Relaxed structures: KAg2AsO4

In KAg2AsO4, every Ag atom was replaced by Na, Cu or Au. Each began in the structure of KAg2AsO4, and the atoms and the lattice relaxed within its symmetry.

KAg2AsO4 (I222), relaxed in r2SCAN (VASP):
{"group": "I222", "cell": {"a": 5.929, "b": 5.939, "c": 6.989}, "sites": [["Ag", "4j", 0, 0.5, 0.2845], ["As", "2c", 0, 0, 0.5], ["K", "2a", 0, 0, 0], ["O", "8k", 0.1683, 0.1665, 0.64]]}

KAg2AsO4 (I222), relaxed in rMS-RPBEl (VASP):
{"group": "I222", "cell": {"a": 5.911, "b": 6.215, "c": 7.393}, "sites": [["Ag", "4j", 0, 0.5, 0.1949], ["As", "2c", 0, 0, 0.5], ["K", "2a", 0, 0, 0], ["O", "8k", 0.1678, 0.1621, 0.363]]}

KAg2AsO4 (I222), relaxed in HSE06 (VASP):
{"group": "I222", "cell": {"a": 5.926, "b": 5.934, "c": 7.193}, "sites": [["Ag", "4j", 0, 0.5, 0.2334], ["As", "2c", 0, 0, 0.5], ["K", "2a", 0, 0, 0], ["O", "8k", 0.1665, 0.1669, 0.3647]]}

KNa2AsO4 (I-42m), relaxed in PBEsol (VASP):
{"group": "I-42m", "cell": {"a": 5.745, "c": 7.313}, "sites": [["As", "2b", 0, 0, 0.5], ["K", "2a", 0, 0, 0], ["Na", "4d", 0, 0.5, 0.25], ["O", "8i", 0.1751, 0.1751, 0.3677]]}

KNa2AsO4 (started in I-42m), relaxed in rMS-RPBEl (VASP):
{"group": "I222", "cell": {"a": 5.818, "b": 5.819, "c": 7.796}, "sites": [["As", "2c", 0, 0, 0.5], ["K", "2a", 0, 0, 0], ["Na", "4j", 0, 0.5, 0.2501], ["O", "8k", 0.1732, 0.1732, 0.6259]]}

KNa2AsO4 (I-42m), relaxed in HSE06 (VASP):
{"group": "I-42m", "cell": {"a": 5.725, "c": 7.451}, "sites": [["As", "2b", 0, 0, 0.5], ["K", "2a", 0, 0, 0], ["Na", "4d", 0, 0.5, 0.25], ["O", "8i", 0.1733, 0.1733, 0.371]]}

KCu2AsO4 (I222), relaxed in rMS-RPBEl (VASP) (doubtful: it relaxed to a cell whose proportions differ from the given one's by over 8%):
{"group": "I222", "cell": {"a": 5.29, "b": 6.597, "c": 7.661}, "sites": [["As", "2c", 0, 0, 0.5], ["Cu", "4j", 0, 0.5, 0.1607], ["K", "2a", 0, 0, 0], ["O", "8k", 0.1903, 0.1459, 0.3617]]}

KCu2AsO4 (I222), relaxed in HSE06 (VASP):
{"group": "I222", "cell": {"a": 5.315, "b": 6.066, "c": 7.245}, "sites": [["As", "2c", 0, 0, 0.5], ["Cu", "4j", 0, 0.5, 0.1803], ["K", "2a", 0, 0, 0], ["O", "8k", 0.1871, 0.1564, 0.3596]]}

KAu2AsO4 (I222), relaxed in r2SCAN (VASP):
{"group": "I222", "cell": {"a": 5.607, "b": 6.731, "c": 7.294}, "sites": [["As", "2c", 0, 0, 0.5], ["Au", "4j", 0, 0.5, 0.1875], ["K", "2a", 0, 0, 0], ["O", "8k", 0.1717, 0.1426, 0.3537]]}

KAu2AsO4 (I222), relaxed in HSE06 (VASP):
{"group": "I222", "cell": {"a": 5.604, "b": 7.065, "c": 7.372}, "sites": [["As", "2c", 0, 0, 0.5], ["Au", "4j", 0, 0.5, 0.186], ["K", "2a", 0, 0, 0], ["O", "8k", 0.1722, 0.133, 0.3553]]}

KNa2AsO4 (I222), held on the lattice of KAg2AsO4, relaxed in PBEsol (VASP):
{"group": "I222", "cell": {"a": 5.856, "b": 5.899, "c": 7.043}, "sites": [["As", "2c", 0, 0, 0.5], ["K", "2a", 0, 0, 0], ["Na", "4j", 0, 0.5, 0.2502], ["O", "8k", 0.1718, 0.1713, 0.3626]]}

KNa2AsO4 (I222), held on the lattice of KAg2AsO4, relaxed in rMS-RPBEl (VASP):
{"group": "I222", "cell": {"a": 5.912, "b": 6.212, "c": 7.392}, "sites": [["As", "2c", 0, 0, 0.5], ["K", "2a", 0, 0, 0], ["Na", "4j", 0, 0.5, 0.25], ["O", "8k", 0.1693, 0.1647, 0.3671]]}

KNa2AsO4 (I222), held on the lattice of KAg2AsO4, relaxed in HSE06 (VASP):
{"group": "I222", "cell": {"a": 5.924, "b": 5.929, "c": 7.204}, "sites": [["As", "2c", 0, 0, 0.5], ["K", "2a", 0, 0, 0], ["Na", "4j", 0, 0.5, 0.25], ["O", "8k", 0.1679, 0.1678, 0.3661]]}
